Relaxed structures: NaS

A uniaxial stress strained NaS along [11-20]. Positive strain is tensile. The atoms and the rest of the lattice relaxed, so that the only stress is the imposed one.

NaS (P-62m), +1% uniaxial strain along [11-20], relaxed in PBEsol (VASP):
{"group": "Amm2", "cell": {"a": 5.262, "b": 13.095, "c": 7.665}, "sites": [["Na", "2a", 0, 0, 0.6896], ["Na", "2b", 0.5, 0, 0.354], ["Na", "4d", 0, 0.1558, 0.1571], ["Na", "4e", 0.5, 0.1776, 0.8215], ["S", "4c", 0.2979, 0, 0], ["S", "8f", 0.2038, 0.1666, 0.4998]]}

NaS (P-62m), +2% uniaxial strain along [11-20], relaxed in PBEsol (VASP):
{"group": "Amm2", "cell": {"a": 5.257, "b": 13.047, "c": 7.741}, "sites": [["Na", "2a", 0, 0, 0.6903], ["Na", "2b", 0.5, 0, 0.3529], ["Na", "4d", 0, 0.1559, 0.1583], ["Na", "4e", 0.5, 0.1774, 0.8209], ["S", "4c", 0.2976, 0, 0], ["S", "8f", 0.2041, 0.1666, 0.4996]]}

NaS (P-62m), +3% uniaxial strain along [11-20], relaxed in PBEsol (VASP):
{"group": "Amm2", "cell": {"a": 5.252, "b": 13.001, "c": 7.817}, "sites": [["Na", "2a", 0, 0, 0.6908], ["Na", "2b", 0.5, 0, 0.3522], ["Na", "4d", 0, 0.156, 0.1594], ["Na", "4e", 0.5, 0.1772, 0.8203], ["S", "4c", 0.2973, 0, 0], ["S", "8f", 0.2043, 0.1666, 0.4994]]}

NaS (P-62m), +3% uniaxial strain along [11-20], other dimensions held, relaxed in PBEsol (VASP):
{"group": "Amm2", "cell": {"a": 5.268, "b": 13.145, "c": 7.817}, "sites": [["Na", "2a", 0, 0, 0.6897], ["Na", "2b", 0.5, 0, 0.3529], ["Na", "4d", 0, 0.1561, 0.1585], ["Na", "4e", 0.5, 0.1771, 0.8212], ["S", "4c", 0.2977, 0, 0], ["S", "8f", 0.2037, 0.1667, 0.4995]]}
